Relaxed structures: SrMgF4

Films of SrMgF4 with (010) faces were cut to different thicknesses. Each has the bulk's composition, and bare surfaces. The in-plane lattice was held at the bulk's, and all atoms relaxed.

The (010) surface of SrMgF4 (Cmc21), 7.4 Å film, relaxed in PBE (GPAW):
12
Lattice="5.6928 0 0 0 3.9789 0 0 0 18.9293" pbc="T T F"
F 3.9 1.989 6.565
F 1.145 1.989 7.097
Sr 2.604 0 7.401
Mg 5.166 1.989 8.1
F 5.044 0 8.226
F 3.301 1.989 9.081
F 0.454 1.989 9.849
F 2.198 0 10.703
Mg 2.32 1.989 10.829
Sr 5.45 0 11.528
F 3.992 1.989 11.832
F 1.053 1.989 12.364

The (010) surface of SrMgF4 (Cmc21), 14.7 Å film, relaxed in PBE (GPAW):
24
Lattice="5.6928 0 0 0 3.9789 0 0 0 26.2984" pbc="T T F"
F 3.94 1.989 6.538
F 1.168 1.989 7.138
Sr 2.645 0 7.337
Mg 5.18 1.989 8.133
F 5.048 0 8.193
F 3.289 1.989 9.033
F 0.392 1.989 9.935
F 2.157 0 10.699
Mg 2.285 1.989 10.719
Sr 5.425 0 11.787
F 3.911 1.989 11.848
F 1.187 1.989 12.428
F 4.034 0 13.87
F 1.065 0 14.451
Sr 2.579 1.989 14.511
Mg 5.132 0 15.579
F 5.003 1.989 15.599
F 3.238 0 16.364
F 0.442 0 17.265
F 2.202 1.989 18.105
Mg 2.334 0 18.165
Sr 5.492 1.989 18.961
F 4.014 0 19.16
F 1.094 0 19.761

The (010) surface of SrMgF4 (Cmc21), 22.1 Å film, relaxed in PBE (GPAW):
36
Lattice="5.6928 0 0 0 3.9789 0 0 0 33.6675" pbc="T T F"
F 3.935 1.989 6.539
F 1.165 1.989 7.136
Sr 2.642 0 7.337
Mg 5.178 1.989 8.131
F 5.046 0 8.187
F 3.287 1.989 9.034
F 0.388 1.989 9.932
F 2.154 0 10.697
Mg 2.281 1.989 10.717
Sr 5.424 0 11.785
F 3.902 1.989 11.852
F 1.182 1.989 12.425
F 4.071 0 13.863
F 1.099 0 14.485
Sr 2.617 1.989 14.481
Mg 5.159 0 15.603
F 5.016 1.989 15.574
F 3.243 0 16.328
F 0.396 0 17.339
Mg 2.312 0 18.064
F 2.17 1.989 18.093
F 3.946 0 19.182
Sr 5.463 1.989 19.186
F 1.224 0 19.805
F 4.028 1.989 21.243
F 1.056 1.989 21.815
Sr 2.577 0 21.882
F 5.001 0 22.97
Mg 5.127 1.989 22.95
F 3.234 1.989 23.735
F 0.441 1.989 24.633
F 2.2 0 25.48
Mg 2.331 1.989 25.537
Sr 5.488 0 26.33
F 4.012 1.989 26.532
F 1.089 1.989 27.129
